Relaxed structures: In2S3

One point defect at a time was put into In2S3: S vacancy (2-fold site); In vacancy; H interstitial. The perfect cell has 35 atoms. Its lattice was held, and the atoms relaxed.

In2S3 (Cm), relaxed in r2SCAN:
{"group": "Cm", "cell": {"a": 6.856, "b": 12.067, "c": 3.969, "beta": 125.37}, "sites": [["In", "4b", 0.4996, 0.343, 0.9995], ["S", "2a", 0.262, 0, 0.2621], ["S", "4b", 0.2233, 0.3375, 0.2232]]}

In2S3 (Cm), relaxed in r2SCAN+D4:
{"group": "Cm", "cell": {"a": 6.784, "b": 11.996, "c": 3.952, "beta": 125.63}, "sites": [["In", "4b", 0.0001, 0.1566, 0], ["S", "2a", 0.2687, 0, 0.269], ["S", "4b", 0.2194, 0.3396, 0.2193]]}

A neutral S vacancy (2-fold site) in In2S3 (Cm), 35-atom cell, relaxed in r2SCAN:
34
Lattice="7.9381 0 5.5904 -1.9845 -6.0337 8.3856 1.9845 -6.0337 -8.3856" pbc="T T T"
S 6.24 -6.034 -4.235
S 2.025 -6.034 -4.145
In 1.953 -7.989 -2.749
In 1.953 -4.078 -2.749
S 3.969 -8.004 -1.244
S 3.969 -4.063 -1.244
In 0.008 -10.642 0.016
In 3.962 -10.182 0.017
In 3.962 -1.886 0.017
In 0.008 -1.425 0.016
S 1.994 -6.034 1.28
S 5.977 -10.122 1.496
S 6.127 -6.034 1.471
S 5.977 -1.945 1.496
S 1.997 -10.139 1.57
S 1.997 -1.929 1.57
In 1.967 -7.937 2.739
In 1.967 -4.13 2.739
In 5.958 -7.99 2.852
In 5.958 -4.078 2.852
S -0.006 -7.973 4.297
S 3.935 -8.005 4.328
S -0.006 -4.094 4.297
S 3.935 -4.062 4.328
S 7.935 -8.409 4.363
S 7.935 -3.659 4.363
In 3.964 -10.17 5.602
In 3.964 -1.898 5.602
S 1.657 -6.034 6.939
S 5.858 -6.034 6.86
S 5.942 -10.141 7.141
S 5.942 -1.927 7.141
In 5.978 -7.945 8.308
In 5.978 -4.123 8.308

A neutral S vacancy (2-fold site) in In2S3 (Cm), 35-atom cell, relaxed in PBEsol:
34
Lattice="7.8565 0 5.497 -1.9641 -5.9482 8.2456 1.9641 -5.9482 -8.2456" pbc="T T T"
S 6.215 -5.948 -4.22
S 2.025 -5.948 -4.146
In 1.935 -7.876 -2.717
In 1.935 -4.021 -2.717
S 3.928 -7.833 -1.188
S 3.928 -4.063 -1.188
In 0.008 -10.485 -0.003
In 3.916 -10.036 0.007
In 3.916 -1.861 0.007
In 0.008 -1.411 -0.003
S 1.972 -5.948 1.195
S 6.09 -5.948 1.376
S 5.913 -10.037 1.506
S 5.913 -1.86 1.506
S 1.977 -10.05 1.588
S 1.977 -1.847 1.588
In 1.946 -7.825 2.684
In 1.946 -4.072 2.684
In 5.891 -7.875 2.789
In 5.891 -4.021 2.789
S 7.852 -8.233 4.33
S -0.007 -7.801 4.263
S 3.894 -7.832 4.292
S -0.007 -4.095 4.263
S 3.894 -4.065 4.292
S 7.852 -3.664 4.33
In 3.927 -10.024 5.499
In 3.927 -1.873 5.499
S 5.782 -5.948 6.685
S 1.6 -5.948 6.766
S 5.88 -10.051 7.065
S 5.88 -1.846 7.065
In 5.916 -7.832 8.162
In 5.916 -4.064 8.162

A neutral S vacancy (2-fold site) in In2S3 (Cm), 35-atom cell, relaxed in r2SCAN+D4:
34
Lattice="7.9044 0 5.5143 -1.9761 -5.998 8.2715 1.9761 -5.998 -8.2715" pbc="T T T"
S 6.212 -5.998 -4.214
S 2.021 -5.998 -4.126
In 1.947 -7.935 -2.712
In 1.947 -4.061 -2.712
S 3.954 -7.933 -1.201
S 3.954 -4.063 -1.201
In 0.008 -10.579 -0.005
In 3.949 -10.126 0.02
In 3.949 -1.87 0.02
In 0.008 -1.417 -0.005
S 1.969 -5.998 1.222
S 6.091 -5.998 1.407
S 5.96 -10.087 1.499
S 5.96 -1.909 1.499
S 1.985 -10.101 1.569
S 1.985 -1.895 1.569
In 1.955 -7.886 2.696
In 1.955 -4.11 2.696
In 5.931 -7.935 2.81
In 5.931 -4.061 2.81
S 7.901 -8.323 4.331
S -0.009 -7.902 4.262
S 3.915 -7.933 4.287
S -0.009 -4.094 4.262
S 3.915 -4.063 4.287
S 7.901 -3.673 4.331
In 3.945 -10.114 5.522
In 3.945 -1.882 5.522
S 5.835 -5.998 6.725
S 1.661 -5.998 6.812
S 5.92 -10.103 7.06
S 5.92 -1.893 7.06
In 5.956 -7.894 8.187
In 5.956 -4.102 8.187

A neutral In vacancy in In2S3 (Cm), 35-atom cell, spin-polarized, relaxed in r2SCAN:
34
Lattice="7.9381 0 5.5904 -1.9845 -6.0337 8.3856 1.9845 -6.0337 -8.3856" pbc="T T T"
S 5.807 -6.09 -4.377
S 1.635 -6.208 -4.342
In 2.018 -4.269 -2.982
In 2.025 -8.045 -2.829
S 3.934 -4.048 -1.392
S 3.999 -7.928 -1.323
In 4.021 -1.828 -0.102
In 0.005 -10.372 0.023
In 4.003 -10.047 0.056
S 2.354 -6.116 1.311
S 1.894 -2.134 1.278
S 5.865 -1.96 1.462
S 1.997 -10.172 1.568
S 5.988 -9.58 1.552
In 2.06 -4.18 2.723
In 1.944 -7.969 2.775
S 6.36 -4.973 2.926
In 6.056 -7.559 3.174
S 7.904 -4.493 4.237
S 0.029 -4.139 4.246
S -0.067 -8.082 4.268
S 3.916 -8.003 4.391
S 3.887 -4.248 4.419
S 8.1 -8.128 4.467
In 7.822 -2.094 5.368
In 3.946 -1.994 5.424
In 3.984 -10.26 5.513
S 6.074 -5.991 6.932
S 1.918 -5.865 6.912
S 5.93 -1.991 6.973
S 5.922 -10.135 7.087
In 5.788 -7.917 8.368
In 5.922 -4.082 8.384
S 5.88 -6.142 12.402

A neutral In vacancy in In2S3 (Cm), 35-atom cell, spin-polarized, relaxed in PBEsol:
34
Lattice="7.8565 0 5.497 -1.9641 -5.9482 8.2456 1.9641 -5.9482 -8.2456" pbc="T T T"
S 5.785 -6.037 -4.367
S 1.629 -6.117 -4.335
In 2 -4.201 -2.941
In 1.992 -7.921 -2.782
S 3.907 -4.036 -1.341
S 3.943 -7.73 -1.25
In 3.987 -1.801 -0.119
In 0.007 -10.229 0.001
In 3.957 -9.88 0.044
S 2.313 -6.007 1.232
S 1.888 -2.052 1.301
S 5.816 -1.888 1.464
S 1.981 -10.088 1.573
S 5.919 -9.507 1.575
In 1.931 -7.856 2.706
In 2.045 -4.119 2.714
S 6.299 -4.874 2.832
In 5.994 -7.421 3.092
S -0.061 -7.91 4.22
S 7.837 -4.469 4.177
S 0.007 -4.133 4.224
S 3.867 -7.848 4.35
S 8.015 -7.958 4.443
S 3.797 -4.278 4.461
In 7.751 -2.091 5.276
In 3.887 -1.993 5.346
In 3.949 -10.128 5.39
S 5.975 -5.903 6.742
S 1.85 -5.76 6.719
S 5.874 -1.907 6.89
S 5.864 -10.057 6.995
In 5.742 -7.816 8.201
In 5.858 -4.024 8.234
S 5.883 -6.075 12.135

A neutral In vacancy in In2S3 (Cm), 35-atom cell, spin-polarized, relaxed in r2SCAN+D4:
34
Lattice="7.9044 0 5.5143 -1.9761 -5.998 8.2715 1.9761 -5.998 -8.2715" pbc="T T T"
S 5.779 -6.057 -4.355
S 1.643 -6.177 -4.315
In 2.02 -4.252 -2.941
In 2.016 -7.997 -2.784
S 3.99 -7.866 -1.285
S 3.926 -4.053 -1.344
In 4.005 -1.82 -0.099
In 0.001 -10.309 0.026
In 3.987 -10 0.059
S 2.349 -6.075 1.258
S 1.875 -2.096 1.27
S 5.838 -1.897 1.48
S 1.986 -10.132 1.57
S 5.964 -9.556 1.56
In 1.935 -7.912 2.736
In 2.047 -4.156 2.683
S 6.333 -4.938 2.832
In 6.027 -7.501 3.121
S -0.062 -8.013 4.239
S 7.858 -4.47 4.17
S 0.026 -4.14 4.21
S 8.062 -8.053 4.434
S 3.898 -7.937 4.354
S 3.879 -4.247 4.367
In 7.781 -2.075 5.27
In 3.932 -1.986 5.34
In 3.971 -10.207 5.432
S 6.054 -5.968 6.808
S 1.904 -5.835 6.784
S 5.906 -1.96 6.892
S 5.891 -10.103 7.023
In 5.763 -7.873 8.265
In 5.896 -4.068 8.266
S 5.846 -6.089 12.194

A neutral H interstitial in In2S3 (Cm), 35-atom cell, relaxed in r2SCAN:
36
Lattice="7.9381 0 5.5904 -1.9845 -6.0337 8.3856 1.9845 -6.0337 -8.3856" pbc="T T T"
S 5.635 -5.991 -4.253
S 1.894 -5.991 -4.233
In 1.99 -8.031 -2.715
In 1.99 -3.951 -2.715
S 3.98 -7.957 -1.225
S 3.98 -4.025 -1.225
In 3.961 -10.152 0.019
In 3.961 -1.83 0.019
S 2.112 -5.991 1.273
S 6.183 -5.991 1.335
H 8.444 -5.991 1.346
S 1.968 -10.079 1.557
S 5.948 -10.088 1.554
S 1.968 -1.903 1.557
S 5.948 -1.894 1.554
In 1.985 -7.873 2.759
In 5.939 -7.908 2.802
In 1.985 -4.109 2.759
In 5.939 -4.074 2.802
S -0.011 -7.906 4.292
S 3.959 -7.939 4.332
S -0.011 -4.076 4.292
S 3.959 -4.043 4.332
S 7.924 -7.95 4.362
S 7.924 -4.032 4.362
In 3.97 -10.126 5.579
In 7.93 -10.144 5.6
In 3.97 -1.856 5.579
In 7.93 -1.838 5.6
S 1.92 -5.991 6.905
S 5.956 -5.991 6.86
S 5.937 -10.076 7.143
S 5.937 -1.906 7.143
In 5.918 -7.869 8.355
In 5.918 -4.113 8.355
S 5.807 -5.991 12.499

A neutral H interstitial in In2S3 (Cm), 35-atom cell, relaxed in PBEsol:
36
Lattice="7.8565 0 5.497 -1.9641 -5.9482 8.2456 1.9641 -5.9482 -8.2456" pbc="T T T"
S 1.811 -5.906 -4.225
S 5.552 -5.906 -4.246
In 1.965 -7.892 -2.676
In 1.965 -3.92 -2.676
S 3.939 -7.782 -1.167
S 3.939 -4.03 -1.167
In -0.002 -10 0.004
In 3.924 -10.002 0.005
In -0.001 -1.812 0.004
In 3.924 -1.81 0.005
S 2.139 -5.906 1.191
S 6.164 -5.906 1.254
H 8.227 -5.906 1.31
S 1.956 -9.998 1.569
S 5.891 -10.003 1.561
S 1.956 -1.814 1.569
S 5.891 -1.81 1.561
In 1.964 -7.765 2.703
In 1.964 -4.047 2.703
In 5.883 -7.804 2.754
In 5.883 -4.009 2.754
S 3.918 -7.77 4.294
S 7.842 -7.779 4.336
S -0.006 -7.747 4.262
S -0.006 -4.064 4.262
S 3.919 -4.043 4.294
S 7.842 -4.033 4.336
In 3.929 -9.983 5.476
In 3.929 -1.829 5.477
S 1.918 -5.906 6.727
S 5.934 -5.906 6.691
S 5.879 -9.991 7.06
S 5.879 -1.821 7.06
In 5.866 -7.764 8.209
In 5.866 -4.049 8.209
S 5.739 -5.906 12.231

A neutral H interstitial in In2S3 (Cm), 35-atom cell, relaxed in r2SCAN+D4:
36
Lattice="7.9044 0 5.5143 -1.9761 -5.998 8.2715 1.9761 -5.998 -8.2715" pbc="T T T"
S 1.882 -5.955 -4.219
S 5.614 -5.955 -4.232
In 1.983 -7.969 -2.678
In 1.983 -3.942 -2.678
S 3.967 -7.884 -1.186
S 3.967 -4.027 -1.186
In 3.947 -10.095 0.015
In 3.947 -1.816 0.015
S 2.101 -5.955 1.222
S 6.151 -5.955 1.281
H 8.396 -5.955 1.296
S 5.922 -10.051 1.557
S 1.959 -10.041 1.555
S 1.959 -1.87 1.555
S 5.922 -1.86 1.557
In 1.974 -7.822 2.721
In 1.974 -4.089 2.721
In 5.911 -7.856 2.763
In 5.911 -4.055 2.763
S 3.939 -7.867 4.296
S 7.89 -7.875 4.323
S -0.011 -7.838 4.26
S -0.011 -4.073 4.26
S 3.939 -4.044 4.296
S 7.89 -4.036 4.323
In 3.955 -10.071 5.501
In 7.899 -10.086 5.516
In 3.955 -1.84 5.501
In 7.899 -1.825 5.516
S 5.931 -5.955 6.736
S 1.913 -5.955 6.775
S 5.916 -10.036 7.065
S 5.916 -1.875 7.065
In 5.895 -7.818 8.243
In 5.895 -4.093 8.243
S 5.782 -5.955 12.291
